Relaxed structures: Y3Cu3Sb4

In Y3Cu3Sb4, one Sb atom in 16 was replaced by Ge or Bi. All runs used one cell of 40 atoms, in which the atoms and the lattice relaxed.

Y3Cu3Sb4 (I-43d), relaxed in r2SCAN:
{"group": "I-43d", "cell": {"a": 9.568}, "sites": [["Cu", "12b", 0, 0.25, 0.875], ["Sb", "16c", 0.078, 0.078, 0.078], ["Y", "12a", 0, 0.25, 0.375]]}

Y3Cu3Sb4 (I-43d), relaxed in PBEsol:
{"group": "I-43d", "cell": {"a": 9.452}, "sites": [["Cu", "12b", 0, 0.25, 0.875], ["Sb", "16c", 0.0803, 0.0803, 0.0803], ["Y", "12a", 0, 0.25, 0.375]]}

Y3Cu3Sb4 (I-43d), relaxed in HSE06:
{"group": "I-43d", "cell": {"a": 9.565}, "sites": [["Cu", "12b", 0, 0.25, 0.875], ["Sb", "16c", 0.0791, 0.0791, 0.0791], ["Y", "12a", 0, 0.25, 0.375]]}

Ge substituting for Sb in Y3Cu3Sb4 (I-43d), 1 in 16, relaxed in r2SCAN:
{"group": "R3", "cell": {"a": 13.495, "c": 16.581}, "sites": [["Cu", "9b", 0.1657, 0.4567, 0.9585], ["Cu", "9b", 0.1667, 0.7083, 0.2084], ["Cu", "9b", 0.1669, 0.7105, 0.7092], ["Cu", "9b", 0.1725, 0.4653, 0.4589], ["Ge", "3a", 0, 0, 0.822], ["Sb", "3a", 0, 0, 0.0761], ["Sb", "3a", 0, 0, 0.3264], ["Sb", "3a", 0, 0, 0.5753], ["Sb", "9b", 0.1142, 0.3826, 0.8081], ["Sb", "9b", 0.1154, 0.7317, 0.0581], ["Sb", "9b", 0.1159, 0.3845, 0.3084], ["Sb", "9b", 0.1167, 0.7322, 0.5585], ["Y", "9b", 0.0411, 0.8325, 0.2089], ["Y", "9b", 0.0415, 0.8379, 0.7096], ["Y", "9b", 0.0422, 0.2102, 0.4584], ["Y", "9b", 0.0434, 0.203, 0.9549]]}

Ge substituting for Sb in Y3Cu3Sb4 (I-43d), 1 in 16, relaxed in PBEsol:
{"group": "R3", "cell": {"a": 13.334, "c": 16.372}, "sites": [["Cu", "9b", 0.1659, 0.457, 0.9584], ["Cu", "9b", 0.1666, 0.71, 0.7091], ["Cu", "9b", 0.1668, 0.7085, 0.2085], ["Cu", "9b", 0.1718, 0.4649, 0.4589], ["Ge", "3a", 0, 0, 0.824], ["Sb", "3a", 0, 0, 0.0785], ["Sb", "3a", 0, 0, 0.329], ["Sb", "3a", 0, 0, 0.5782], ["Sb", "9b", 0.1126, 0.3844, 0.8071], ["Sb", "9b", 0.1137, 0.7281, 0.0572], ["Sb", "9b", 0.1139, 0.3861, 0.3076], ["Sb", "9b", 0.1149, 0.7287, 0.5574], ["Y", "9b", 0.041, 0.8366, 0.7097], ["Y", "9b", 0.0413, 0.8327, 0.2088], ["Y", "9b", 0.0423, 0.2098, 0.4584], ["Y", "9b", 0.0426, 0.2037, 0.9555]]}

Ge substituting for Sb in Y3Cu3Sb4 (I-43d), 1 in 16, relaxed in HSE06:
{"group": "R3", "cell": {"a": 13.495, "c": 16.555}, "sites": [["Cu", "9b", 0.1659, 0.4568, 0.9586], ["Cu", "9b", 0.1666, 0.7082, 0.2086], ["Cu", "9b", 0.1668, 0.7104, 0.7092], ["Cu", "9b", 0.1718, 0.4646, 0.4589], ["Ge", "3a", 0, 0, 0.823], ["Sb", "3a", 0, 0, 0.0773], ["Sb", "3a", 0, 0, 0.3274], ["Sb", "3a", 0, 0, 0.5763], ["Sb", "9b", 0.1133, 0.3839, 0.8076], ["Sb", "9b", 0.1143, 0.7295, 0.0577], ["Sb", "9b", 0.1147, 0.3853, 0.3079], ["Sb", "9b", 0.1157, 0.73, 0.5579], ["Y", "9b", 0.0414, 0.8326, 0.2088], ["Y", "9b", 0.0414, 0.8373, 0.7097], ["Y", "9b", 0.0422, 0.2106, 0.4587], ["Y", "9b", 0.0431, 0.2035, 0.9551]]}

Bi substituting for Sb in Y3Cu3Sb4 (I-43d), 1 in 16, relaxed in r2SCAN:
{"group": "R3", "cell": {"a": 13.562, "c": 16.568}, "sites": [["Bi", "3a", 0, 0, 0.8311], ["Cu", "9b", 0.1632, 0.4541, 0.4579], ["Cu", "9b", 0.1663, 0.7074, 0.7078], ["Cu", "9b", 0.1667, 0.7083, 0.2085], ["Cu", "9b", 0.1672, 0.4593, 0.9581], ["Sb", "3a", 0, 0, 0.0776], ["Sb", "3a", 0, 0, 0.3277], ["Sb", "3a", 0, 0, 0.5787], ["Sb", "9b", 0.1147, 0.3848, 0.307], ["Sb", "9b", 0.1147, 0.7297, 0.557], ["Sb", "9b", 0.115, 0.7294, 0.0572], ["Sb", "9b", 0.1155, 0.3863, 0.8072], ["Y", "9b", 0.041, 0.2108, 0.9595], ["Y", "9b", 0.0414, 0.2068, 0.4582], ["Y", "9b", 0.0414, 0.8321, 0.7086], ["Y", "9b", 0.0418, 0.8335, 0.208]]}

Bi substituting for Sb in Y3Cu3Sb4 (I-43d), 1 in 16, relaxed in PBEsol:
{"group": "R3", "cell": {"a": 13.398, "c": 16.373}, "sites": [["Bi", "3a", 0, 0, 0.8333], ["Cu", "9b", 0.1635, 0.4543, 0.4579], ["Cu", "9b", 0.1665, 0.7076, 0.7079], ["Cu", "9b", 0.1667, 0.7082, 0.2084], ["Cu", "9b", 0.1671, 0.4593, 0.9581], ["Sb", "3a", 0, 0, 0.0799], ["Sb", "3a", 0, 0, 0.3299], ["Sb", "3a", 0, 0, 0.5809], ["Sb", "9b", 0.1132, 0.7266, 0.5564], ["Sb", "9b", 0.1133, 0.3864, 0.3063], ["Sb", "9b", 0.1134, 0.7263, 0.0564], ["Sb", "9b", 0.1139, 0.3877, 0.8065], ["Y", "9b", 0.0412, 0.2108, 0.9594], ["Y", "9b", 0.0413, 0.207, 0.4582], ["Y", "9b", 0.0417, 0.8333, 0.208], ["Y", "9b", 0.0417, 0.8324, 0.7084]]}

Bi substituting for Sb in Y3Cu3Sb4 (I-43d), 1 in 16, relaxed in HSE06:
{"group": "R3", "cell": {"a": 13.557, "c": 16.566}, "sites": [["Bi", "3a", 0, 0, 0.832], ["Cu", "9b", 0.1636, 0.4545, 0.458], ["Cu", "9b", 0.1664, 0.7075, 0.7078], ["Cu", "9b", 0.1668, 0.7084, 0.2085], ["Cu", "9b", 0.1672, 0.4593, 0.9581], ["Sb", "3a", 0, 0, 0.0787], ["Sb", "3a", 0, 0, 0.3287], ["Sb", "3a", 0, 0, 0.5796], ["Sb", "9b", 0.1139, 0.7282, 0.5567], ["Sb", "9b", 0.114, 0.3855, 0.3067], ["Sb", "9b", 0.1143, 0.728, 0.0568], ["Sb", "9b", 0.1147, 0.3869, 0.8069], ["Y", "9b", 0.041, 0.2108, 0.9595], ["Y", "9b", 0.0414, 0.2069, 0.4582], ["Y", "9b", 0.0415, 0.8322, 0.7085], ["Y", "9b", 0.0418, 0.8334, 0.208]]}
